Relaxed structures: Ga6P5As

One point defect at a time was put into Ga6P5As: As-on-P antisite (site 2 of 3); Ga vacancy (next to 1 As and 3 P). The perfect cell has 24 atoms. Its lattice was held, and the atoms relaxed.

Ga6P5As (P2), relaxed in r2SCAN (VASP):
{"group": "P2", "cell": {"a": 5.484, "b": 5.485, "c": 8.667, "beta": 108.45}, "sites": [["As", "1c", 0.5, 0.5003, 0], ["Ga", "1b", 0, 0.7469, 0.5], ["Ga", "1d", 0.5, 0.2528, 0.5], ["Ga", "2e", 0.1602, 0.2443, 0.8295], ["Ga", "2e", 0.3301, 0.7558, 0.1706], ["P", "1a", 0, 0.0002, 0], ["P", "2e", 0.167, 0.4999, 0.3342], ["P", "2e", 0.332, 0.9999, 0.6638]]}

Ga6P5As (started in P2), relaxed in PBEsol (VASP) (doubtful: it relaxed to a cell whose proportions differ from the given one's by over 8%):
{"group": "C222", "cell": {"a": 5.472, "b": 16.413, "c": 5.472}, "sites": [["As", "2c", 0, 0.5, 0.5], ["Ga", "4k", 0.25, 0.25, 0.7469], ["Ga", "8l", 0.245, 0.0854, 0.244], ["P", "2a", 0, 0, 0], ["P", "4g", 0, 0.3318, 0], ["P", "4h", 0, 0.1671, 0.5]]}

Ga6P5As (started in P2), relaxed in LDA (GPAW):
{"group": "C222", "cell": {"a": 5.468, "b": 16.4, "c": 5.468}, "sites": [["As", "2c", 0, 0.5, 0.5], ["Ga", "4k", 0.25, 0.25, 0.7472], ["Ga", "8l", 0.2456, 0.0851, 0.2447], ["P", "2a", 0, 0, 0], ["P", "4g", 0, 0.3319, 0], ["P", "4h", 0, 0.167, 0.5]]}

A neutral As-on-P antisite (site 2 of 3) in Ga6P5As (P2), 24-atom cell, relaxed in r2SCAN (VASP):
24
Lattice="5.4844 0 5.4853 -5.4844 0 5.4853 2.7422 -8.2216 0" pbc="T T T"
As 0 0 0
Ga 1.371 -4.111 1.389
P 2.742 -5.463 2.755
P 0.001 -2.759 2.755
Ga 1.4 -6.826 4.144
Ga -1.362 -4.126 4.107
Ga 4.105 -4.096 4.107
Ga 1.342 -1.395 4.144
P 0.013 -5.463 5.484
P 5.472 -5.444 5.486
P -2.73 -2.778 5.486
P 2.729 -2.758 5.484
P 0 0 5.484
Ga 4.084 -6.82 6.823
Ga -1.342 -1.402 6.823
Ga -1.368 -6.785 6.858
Ga 1.371 -4.111 6.858
Ga 4.111 -1.437 6.858
P 2.744 -5.461 8.216
P -0.002 -2.76 8.216
As -2.74 0 8.227
As 2.74 0 8.227
Ga 1.368 -6.78 9.6
Ga 1.374 -1.442 9.6

A neutral As-on-P antisite (site 2 of 3) in Ga6P5As (P2), 24-atom cell, relaxed in PBEsol (VASP) (doubtful: it relaxed to a cell whose proportions differ from the given one's by over 8%):
24
Lattice="5.472 0 5.4719 -5.472 0 5.4719 2.736 -8.2064 0" pbc="T T T"
As 0 0 -0.001
Ga 1.368 -4.103 1.386
As -0.001 -8.204 2.736
P 2.735 -5.451 2.75
P 0.001 -2.755 2.75
As 2.737 -0.002 2.736
Ga 1.4 -6.812 4.136
Ga -1.359 -4.121 4.095
Ga 4.095 -4.085 4.095
Ga 1.336 -1.395 4.136
P 0.013 -5.453 5.471
P 5.458 -5.43 5.473
P -2.722 -2.776 5.473
P 2.723 -2.753 5.471
P 0 0 5.472
Ga -1.366 -6.77 6.842
Ga 4.074 -6.806 6.805
Ga 1.368 -4.103 6.839
Ga -1.338 -1.401 6.805
Ga 4.102 -1.437 6.842
P 2.737 -5.451 8.194
P -0.001 -2.755 8.194
Ga 1.363 -6.763 9.577
Ga 1.373 -1.443 9.577

A neutral As-on-P antisite (site 2 of 3) in Ga6P5As (P2), 24-atom cell, relaxed in LDA (GPAW):
24
Lattice="5.4677 0 5.4677 -5.4677 0 5.4677 2.7338 -8.1998 0" pbc="T T T"
As 0 0 -0.001
Ga 1.367 -4.1 1.382
As -0.001 -8.198 2.734
P 2.733 -5.449 2.746
P 0.001 -2.751 2.746
As 2.734 -0.002 2.734
Ga 1.395 -6.809 4.129
Ga -1.359 -4.116 4.093
Ga 4.093 -4.084 4.093
Ga 1.339 -1.391 4.129
P 0.012 -5.45 5.467
P 5.455 -5.43 5.469
P -2.722 -2.77 5.469
P 2.722 -2.749 5.467
P 0 0 5.468
Ga -1.365 -6.773 6.836
Ga 4.075 -6.804 6.804
Ga 1.367 -4.1 6.834
Ga -1.341 -1.396 6.804
Ga 4.099 -1.427 6.836
P 2.735 -5.449 8.19
P -0.001 -2.751 8.19
Ga 1.362 -6.767 9.569
Ga 1.371 -1.433 9.569

A neutral Ga vacancy (next to 1 As and 3 P) in Ga6P5As (P2), 24-atom cell, relaxed in r2SCAN (VASP):
23
Lattice="5.4844 0 5.4853 -5.4844 0 5.4853 2.7422 -8.2216 0" pbc="T T T"
Ga 1.357 -4.098 1.394
As 0.004 -8.198 2.742
P 0.01 -2.708 2.722
P 2.742 -5.467 2.754
As 2.66 -0.141 2.821
Ga -1.344 -4.083 4.086
Ga 4.109 -4.085 4.112
Ga 1.414 -6.828 4.173
P -2.725 -8.202 5.479
P 0.003 -5.452 5.502
P 5.478 -5.475 5.485
P -2.745 -2.773 5.478
P 2.769 -2.703 5.462
P 0.002 -0.029 5.473
Ga 4.054 -6.838 6.805
Ga 1.4 -4.062 6.829
Ga -1.338 -1.422 6.814
Ga 4.149 -1.368 6.817
Ga -1.377 -6.848 6.874
P 2.729 -5.47 8.219
P 0.013 -2.75 8.225
Ga 1.358 -6.863 9.609
Ga 1.356 -1.393 9.623

A neutral Ga vacancy (next to 1 As and 3 P) in Ga6P5As (P2), 24-atom cell, relaxed in PBEsol (VASP) (doubtful: it relaxed to a cell whose proportions differ from the given one's by over 8%):
23
Lattice="5.472 0 5.4719 -5.472 0 5.4719 2.736 -8.2064 0" pbc="T T T"
Ga 1.354 -4.069 1.401
As 0.016 -8.187 2.724
P 2.738 -5.458 2.741
P 0.077 -2.648 2.777
As 2.564 -0.217 2.908
Ga -1.318 -4.078 4.075
Ga 4.085 -4.059 4.098
Ga 1.432 -6.825 4.165
P 2.703 -2.649 5.385
P 0.065 -0.067 5.406
P -2.73 -8.196 5.466
P 0.009 -5.465 5.501
P 5.459 -5.44 5.477
P -2.725 -2.759 5.468
Ga 4.043 -6.826 6.774
Ga 1.401 -4.044 6.794
Ga -1.34 -1.37 6.804
Ga 4.144 -1.417 6.792
Ga -1.372 -6.864 6.873
P 2.72 -5.458 8.192
P 0.007 -2.736 8.194
Ga 1.333 -6.85 9.582
Ga 1.354 -1.394 9.592

A neutral Ga vacancy (next to 1 As and 3 P) in Ga6P5As (P2), 24-atom cell, relaxed in LDA (GPAW):
23
Lattice="5.4677 0 5.4677 -5.4677 0 5.4677 2.7338 -8.1998 0" pbc="T T T"
Ga 1.353 -4.063 1.401
As 0.015 -8.181 2.724
P 2.737 -5.454 2.738
P 0.085 -2.634 2.786
As 2.562 -0.22 2.908
Ga -1.314 -4.077 4.072
Ga 4.076 -4.052 4.098
Ga 1.433 -6.829 4.158
P 2.685 -2.628 5.371
P 0.079 -0.087 5.389
P -2.73 -8.187 5.463
P 0.013 -5.467 5.496
P 5.453 -5.434 5.473
P -2.721 -2.756 5.463
Ga 4.043 -6.829 6.769
Ga 1.399 -4.039 6.787
Ga -1.343 -1.363 6.803
Ga 4.134 -1.412 6.794
Ga -1.365 -6.863 6.873
P 2.719 -5.454 8.183
P 0.006 -2.733 8.188
Ga 1.327 -6.846 9.569
Ga 1.354 -1.389 9.585
